Relaxed structures: Hg3Zn2Se5

In Hg3Zn2Se5, every Se atom was replaced by S or Te. Each began in the structure of Hg3Zn2Se5, and the atoms and the lattice relaxed within its symmetry.

Hg3Zn2Se5 (R3m), relaxed in GAM (VASP):
{"group": "R3m", "cell": {"a": 4.363, "c": 53.809}, "sites": [["Hg", "3a", 0, 0, 0.1996], ["Hg", "3a", 0, 0, 0.6034], ["Hg", "3a", 0, 0, 0.7955], ["Se", "3a", 0, 0, 0.1487], ["Se", "3a", 0, 0, 0.3502], ["Se", "3a", 0, 0, 0.5526], ["Se", "3a", 0, 0, 0.7444], ["Se", "3a", 0, 0, 0.9561], ["Zn", "3a", 0, 0, 0.0027], ["Zn", "3a", 0, 0, 0.3969]]}

Hg3Zn2S5 (R3m), relaxed in r2SCAN (VASP):
{"group": "R3m", "cell": {"a": 4.015, "c": 50.201}, "sites": [["Hg", "3a", 0, 0, 0.1989], ["Hg", "3a", 0, 0, 0.6033], ["Hg", "3a", 0, 0, 0.7943], ["S", "3a", 0, 0, 0.1487], ["S", "3a", 0, 0, 0.3504], ["S", "3a", 0, 0, 0.5532], ["S", "3a", 0, 0, 0.7438], ["S", "3a", 0, 0, 0.9573], ["Zn", "3a", 0, 0, 0.0034], ["Zn", "3a", 0, 0, 0.3967]]}

Hg3Zn2S5 (R3m), relaxed in GAM (VASP):
{"group": "R3m", "cell": {"a": 4.121, "c": 51.053}, "sites": [["Hg", "3a", 0, 0, 0.2052], ["Hg", "3a", 0, 0, 0.3964], ["Hg", "3a", 0, 0, 0.8007], ["S", "3a", 0, 0, 0.043], ["S", "3a", 0, 0, 0.2561], ["S", "3a", 0, 0, 0.4471], ["S", "3a", 0, 0, 0.6497], ["S", "3a", 0, 0, 0.8514], ["Zn", "3a", 0, 0, 0.6035], ["Zn", "3a", 0, 0, 0.9969]]}

Hg3Zn2Te5 (R3m), relaxed in r2SCAN (VASP):
{"group": "R3m", "cell": {"a": 4.515, "c": 55.575}, "sites": [["Hg", "3a", 0, 0, 0.2037], ["Hg", "3a", 0, 0, 0.3974], ["Hg", "3a", 0, 0, 0.8005], ["Te", "3a", 0, 0, 0.045], ["Te", "3a", 0, 0, 0.2547], ["Te", "3a", 0, 0, 0.448], ["Te", "3a", 0, 0, 0.6499], ["Te", "3a", 0, 0, 0.8512], ["Zn", "3a", 0, 0, 0.6021], ["Zn", "3a", 0, 0, 0.9975]]}

Hg3Zn2Te5 (R3m), relaxed in GAM (VASP):
{"group": "R3m", "cell": {"a": 4.678, "c": 57.366}, "sites": [["Hg", "3a", 0, 0, 0.2034], ["Hg", "3a", 0, 0, 0.3972], ["Hg", "3a", 0, 0, 0.8002], ["Te", "3a", 0, 0, 0.0452], ["Te", "3a", 0, 0, 0.2545], ["Te", "3a", 0, 0, 0.4481], ["Te", "3a", 0, 0, 0.65], ["Te", "3a", 0, 0, 0.8511], ["Zn", "3a", 0, 0, 0.6024], ["Zn", "3a", 0, 0, 0.9978]]}

Hg3Zn2S5 (R3m), held on the lattice of Hg3Zn2Se5, relaxed in r2SCAN (VASP):
{"group": "R3m", "cell": {"a": 4.211, "c": 52.323}, "sites": [["Hg", "3a", 0, 0, 0.1995], ["Hg", "3a", 0, 0, 0.6035], ["Hg", "3a", 0, 0, 0.7953], ["S", "3a", 0, 0, 0.1487], ["S", "3a", 0, 0, 0.3504], ["S", "3a", 0, 0, 0.5528], ["S", "3a", 0, 0, 0.7443], ["S", "3a", 0, 0, 0.9566], ["Zn", "3a", 0, 0, 0.0025], ["Zn", "3a", 0, 0, 0.3965]]}

Hg3Zn2S5 (R3m), held on the lattice of Hg3Zn2Se5, relaxed in GAM (VASP):
{"group": "R3m", "cell": {"a": 4.362, "c": 53.813}, "sites": [["Hg", "3a", 0, 0, 0.1998], ["Hg", "3a", 0, 0, 0.6039], ["Hg", "3a", 0, 0, 0.7954], ["S", "3a", 0, 0, 0.1486], ["S", "3a", 0, 0, 0.3504], ["S", "3a", 0, 0, 0.5529], ["S", "3a", 0, 0, 0.7442], ["S", "3a", 0, 0, 0.9567], ["Zn", "3a", 0, 0, 0.0021], ["Zn", "3a", 0, 0, 0.396]]}
